Relaxed structures: MgLa2Cu3Zn4

One point defect at a time was put into MgLa2Cu3Zn4: Cu vacancy (8-fold site); Cu vacancy (5-fold site); Cu-on-Zn antisite (site 3 of 3). The perfect cell has 30 atoms. Its lattice was held, and the atoms relaxed.

A neutral Cu vacancy (8-fold site) in MgLa2Cu3Zn4 (P-4m2), 30-atom cell, relaxed in r2SCAN (doubtful: the cells may differ in a second way, such as a distortion that only some of them made, so their differences needn't come from the stated change):
{"group": "C222", "cell": {"a": 5.915, "b": 17.744, "c": 10.974}, "sites": [["Cu", "4g", 0, 0.1679, 0], ["Cu", "4k", 0.25, 0.25, 0.3933], ["Cu", "8l", 0.2481, 0.0786, 0.6316], ["La", "4k", 0.25, 0.25, 0.7125], ["La", "8l", 0.2431, 0.4186, 0.2624], ["Mg", "2a", 0, 0, 0], ["Mg", "4g", 0, 0.3209, 0], ["Zn", "2c", 0, 0.5, 0.5], ["Zn", "2d", 0, 0, 0.5], ["Zn", "4h", 0, 0.156, 0.5], ["Zn", "4h", 0, 0.3438, 0.5], ["Zn", "4k", 0.25, 0.25, 0.1633], ["Zn", "8l", 0.2285, 0.0954, 0.8536]]}

A neutral Cu vacancy (8-fold site) in MgLa2Cu3Zn4 (P-4m2), 30-atom cell, relaxed in PBEsol:
{"group": "C222", "cell": {"a": 5.77, "b": 17.31, "c": 11.174}, "sites": [["Cu", "4g", 0, 0.1679, 0], ["Cu", "4k", 0.25, 0.25, 0.3732], ["Cu", "8l", 0.2471, 0.0828, 0.6277], ["La", "4k", 0.25, 0.25, 0.7266], ["La", "8l", 0.2418, 0.4171, 0.2717], ["Mg", "2a", 0, 0, 0], ["Mg", "4g", 0, 0.3329, 0], ["Zn", "2c", 0, 0.5, 0.5], ["Zn", "2d", 0, 0, 0.5], ["Zn", "4h", 0, 0.1658, 0.5], ["Zn", "4h", 0, 0.3343, 0.5], ["Zn", "4k", 0.25, 0.25, 0.1502], ["Zn", "8l", 0.2231, 0.091, 0.8475]]}

A neutral Cu vacancy (5-fold site) in MgLa2Cu3Zn4 (P-4m2), 30-atom cell, relaxed in r2SCAN (doubtful: the cells may differ in a second way, such as a distortion that only some of them made, so their differences needn't come from the stated change):
29
Lattice="4.1823 4.1823 0 -8.3646 4.1823 0 0 0 10.974" pbc="T T T"
Cu -2.183 2.176 0.015
Mg -0.142 4.419 0.002
Cu -6.182 6.188 0.015
Mg -4.04 8.128 0.002
Zn 2.091 4.182 1.442
Zn -6.202 4.066 1.718
Zn -2.163 4.299 1.718
La 0 2.091 2.704
La -4.11 2.064 3.075
La -4.255 6.301 3.075
Cu 2.091 4.182 3.988
Cu -6.304 4.203 4.22
Cu -2.061 4.162 4.22
Zn -0.08 0.193 5.476
Zn -1.887 2.012 5.476
Zn 1.887 2.17 5.476
Zn 0.08 3.99 5.476
Zn -4.182 4.182 5.558
Zn -2.091 6.273 5.55
Cu 0.115 6.156 6.727
Cu -4.298 6.391 6.727
La -1.999 4.08 7.938
La -6.365 4.284 7.938
La 2.091 4.182 8.248
Zn -4.28 2.188 9.187
Zn -4.085 6.177 9.187
Zn 0 2.091 9.693
Cu -2.091 6.273 10.93
Mg -4.182 4.182 10.952

A neutral Cu vacancy (5-fold site) in MgLa2Cu3Zn4 (P-4m2), 30-atom cell, relaxed in PBEsol:
29
Lattice="4.0801 4.0801 0 -8.1602 4.0801 0 0 0 11.1738" pbc="T T T"
Cu -2.071 2.076 0.011
Cu -6.089 6.084 0.011
Zn 2.04 4.08 1.587
Zn -6.083 4.006 1.709
Zn -2.078 4.154 1.709
La 0 2.04 2.855
La -4.043 2.03 3.105
La -4.117 6.13 3.105
Cu 2.04 4.08 4.101
Cu -6.142 4.092 4.209
Cu -2.018 4.068 4.209
Zn -0.046 0.146 5.6
Zn -1.887 1.999 5.598
Zn 1.887 2.081 5.598
Zn 0.046 3.934 5.6
Zn -4.08 4.08 5.631
Zn -2.04 6.12 5.627
Cu 0.079 6.043 6.941
Cu -4.159 6.197 6.941
La -1.996 4.045 8.101
La -6.164 4.115 8.101
La 2.04 4.08 8.265
Zn -4.11 2.089 9.42
Zn -4.051 6.071 9.42
Zn 0 2.04 9.662
Cu -2.04 6.12 11.137
Mg -4.08 4.08 11.159
Mg -0.063 4.201 11.17
Mg -4.017 8.039 11.17

A neutral Cu-on-Zn antisite (site 3 of 3) in MgLa2Cu3Zn4 (P-4m2), 30-atom cell, relaxed in r2SCAN (doubtful: the cells may differ in a second way, such as a distortion that only some of them made, so their differences needn't come from the stated change):
30
Lattice="4.1823 4.1823 0 -8.3646 4.1823 0 0 0 10.974" pbc="T T T"
Cu -2.127 2.071 0
Cu -6.237 6.294 0
Cu -2.091 6.273 0.03
Zn -2.033 4.116 1.556
Zn -6.332 4.248 1.556
Zn 2.091 4.182 1.724
La -4.136 6.253 2.829
La -0.046 6.294 2.829
La 0 2.091 3.12
Cu -6.233 4.153 4.068
Cu -2.132 4.212 4.068
Cu 2.091 4.182 4.227
Zn -2.25 2.158 5.478
Zn -4.182 4.182 5.506
Zn -0.078 4.331 5.483
Zn -6.114 6.206 5.478
Zn -2.091 6.273 5.502
Zn -4.104 8.216 5.483
Cu 0 2.091 6.635
Cu -4.255 2.147 6.974
Cu -4.11 6.218 6.974
La 2.091 4.182 7.944
La -2.068 4.11 8.116
La -6.297 4.254 8.116
Cu 0 2.091 9.139
Zn -0.016 6.186 9.456
Zn -4.167 6.361 9.456
Mg -0.098 0.241 10.951
Mg 0.098 3.941 10.951
Mg -4.182 4.182 10.961

A neutral Cu-on-Zn antisite (site 3 of 3) in MgLa2Cu3Zn4 (P-4m2), 30-atom cell, relaxed in PBEsol:
30
Lattice="4.0801 4.0801 0 -8.1602 4.0801 0 0 0 11.1738" pbc="T T T"
Mg -4.08 4.08 -0.001
Cu -2.04 6.12 0.051
Zn -2.023 4.037 1.647
Zn -6.137 4.123 1.647
Zn 2.04 4.08 1.657
La -4.048 6.114 2.95
La -0.032 6.126 2.95
La 0 2.04 3.075
Cu -6.111 4.082 4.149
Cu -2.049 4.078 4.149
Cu 2.04 4.08 4.137
Zn -2.107 2.027 5.584
Zn -4.08 4.08 5.601
Zn 0.001 4.134 5.587
Zn -6.053 6.133 5.584
Zn -2.04 6.12 5.598
Zn -4.082 8.106 5.587
Cu 0 2.04 6.939
Cu -4.043 6.105 7.081
Cu -0.038 6.135 7.081
La -2.018 4.001 8.204
La 2.04 4.08 8.207
La -6.142 4.159 8.204
Cu 0 2.04 9.408
Zn -4.012 6.148 9.558
Zn -0.068 6.092 9.558
Mg -0.002 0.131 11.146
Cu -2.068 2.015 11.148
Mg 0.002 3.949 11.146
Cu -6.092 6.145 11.148
